Relaxed structures: ZrS2

In ZrS2, a fraction x of the S atoms was replaced by Se. Every composition used one cell of 12 atoms with 8 of these sites, and the atoms and the lattice relaxed.

Zr4Se5S3 (P1), relaxed in r2SCAN:
12
Lattice="6.3253 -0.0428 0.0216 -0.046 6.6139 0.0399 -1.0504 0.0451 6.4481" pbc="T T T"
S 3.556 1.735 0.069
S 5.554 5.702 1.22
Zr 1.58 0.359 1.325
Zr 4.178 3.723 1.939
Se 0.196 2.469 2.008
S 2.212 5.078 3.24
Se 3.135 1.504 3.272
Zr 1.148 2.95 4.537
Se 5.061 4.19 4.466
Se -0.344 0.917 5.25
Zr 3.574 6.232 5.255
Se 1.524 4.838 6.477
